Relaxed structures: SnS2

In a sheet of SnS2, one S atom in 24 was replaced by As or Se. All runs used one cell of 36 atoms, in which the atoms and the in-plane lattice relaxed.

Se substituting for S in a sheet of SnS2, 1 in 24, relaxed in PBE (GPAW):
36
Lattice="11.1035 6.4106 0 -11.1035 6.4106 0 0 0 15.9563" pbc="T T F"
S -1.841 1.074 6.521
S 1.841 1.074 6.521
S -7.404 4.277 6.487
S -3.697 4.271 6.496
S 0 4.262 6.521
S 3.697 4.271 6.496
S 7.404 4.277 6.487
S -5.556 7.479 6.487
S -1.848 7.476 6.487
S 1.848 7.476 6.487
S 5.556 7.479 6.487
S 0 10.689 6.496
Sn -1.869 3.216 7.997
Sn 1.869 3.216 7.997
Sn -7.403 6.411 7.973
Sn -3.706 6.416 7.963
Sn 0 6.41 7.973
Sn 3.706 6.416 7.963
Sn 7.403 6.411 7.973
Sn -5.544 9.617 7.963
Sn -1.853 9.609 7.963
Sn 1.853 9.609 7.963
Sn 5.544 9.617 7.963
Sn 0 12.8 7.997
S -5.552 5.342 9.44
S 5.552 5.342 9.44
S -3.701 8.548 9.439
S 0 8.548 9.44
S 3.701 8.548 9.439
S -1.865 5.367 9.453
S 1.865 5.367 9.453
S -7.374 8.548 9.453
S 7.374 8.548 9.453
S -1.864 11.728 9.453
S 1.864 11.728 9.453
Se 0 2.137 9.643
